Relaxed structures: TaMoSSe3

In TaMoSSe3, one S atom in 4 was replaced by P or As. All runs used one cell of 24 atoms, in which the atoms and the lattice relaxed.

TaMoSSe3 (P3m1), relaxed in r2SCAN+D3(BJ) (VASP):
{"group": "P3m1", "cell": {"a": 3.346, "c": 12.774}, "sites": [["Mo", "1c", "2/3", "1/3", 0.247], ["S", "1c", "2/3", "1/3", 0.8771], ["Se", "1a", 0, 0, 0.1185], ["Se", "1a", 0, 0, 0.3754], ["Se", "1c", "2/3", "1/3", 0.6238], ["Ta", "1a", 0, 0, 0.7582]]}

P substituting for S in TaMoSSe3 (P3m1), 1 in 4, relaxed in r2SCAN+D3(BJ) (VASP):
{"group": "P3m1", "cell": {"a": 6.706, "c": 12.754}, "sites": [["Mo", "1a", 0, 0, 0.247], ["Mo", "3d", 0.5001, 0.0001, 0.2465], ["P", "1a", 0, 0, 0.8806], ["S", "3d", 0.0012, 0.5006, 0.8763], ["Se", "1a", 0, 0, 0.6201], ["Se", "1c", "2/3", "1/3", 0.118], ["Se", "1c", "2/3", "1/3", 0.3751], ["Se", "3d", 0.1663, 0.3326, 0.1181], ["Se", "3d", 0.1669, 0.3338, 0.3751], ["Se", "3d", 0.5001, 0.0003, 0.6245], ["Ta", "1c", "2/3", "1/3", 0.7582], ["Ta", "3d", 0.1619, 0.3238, 0.7599]]}

P substituting for S in TaMoSSe3 (P3m1), 1 in 4, relaxed in PBE+D3(BJ) (GPAW):
{"group": "P3m1", "cell": {"a": 6.651, "c": 12.436}, "sites": [["Mo", "1a", 0, 0, 0.2474], ["Mo", "3d", 0.5, 0.0001, 0.2465], ["P", "1a", 0, 0, 0.8838], ["S", "3d", 0.5003, 0.0007, 0.8818], ["Se", "1a", 0, 0, 0.6174], ["Se", "1c", "2/3", "1/3", 0.1136], ["Se", "1c", "2/3", "1/3", 0.3796], ["Se", "3d", 0.1659, 0.3319, 0.1136], ["Se", "3d", 0.167, 0.334, 0.3798], ["Se", "3d", 0.5001, 0.0003, 0.6186], ["Ta", "1c", "2/3", "1/3", 0.7577], ["Ta", "3d", 0.1649, 0.3299, 0.7599]]}

As substituting for S in TaMoSSe3 (P3m1), 1 in 4, relaxed in r2SCAN+D3(BJ) (VASP):
{"group": "P3m1", "cell": {"a": 6.71, "c": 12.808}, "sites": [["As", "1a", 0, 0, 0.8918], ["Mo", "1a", 0, 0, 0.2474], ["Mo", "3d", 0.5001, 0.0002, 0.2471], ["S", "3d", 0.0021, 0.501, 0.8737], ["Se", "1a", 0, 0, 0.6204], ["Se", "1c", "2/3", "1/3", 0.119], ["Se", "1c", "2/3", "1/3", 0.3751], ["Se", "3d", 0.0003, 0.5002, 0.6234], ["Se", "3d", 0.1665, 0.3329, 0.1194], ["Se", "3d", 0.1668, 0.3336, 0.3751], ["Ta", "1c", "2/3", "1/3", 0.757], ["Ta", "3d", 0.1624, 0.3248, 0.7577]]}

As substituting for S in TaMoSSe3 (P3m1), 1 in 4, relaxed in PBE+D3(BJ) (GPAW):
{"group": "P3m1", "cell": {"a": 6.653, "c": 12.488}, "sites": [["As", "1a", 0, 0, 0.8965], ["Mo", "1a", 0, 0, 0.2477], ["Mo", "3d", 0.5001, 0.0003, 0.247], ["S", "3d", 0.0012, 0.5006, 0.8794], ["Se", "1a", 0, 0, 0.6171], ["Se", "1c", "2/3", "1/3", 0.1143], ["Se", "1c", "2/3", "1/3", 0.3795], ["Se", "3d", 0.0001, 0.5, 0.6177], ["Se", "3d", 0.166, 0.3321, 0.1147], ["Se", "3d", 0.1669, 0.3338, 0.3797], ["Ta", "1c", "2/3", "1/3", 0.7572], ["Ta", "3d", 0.1649, 0.3298, 0.7574]]}
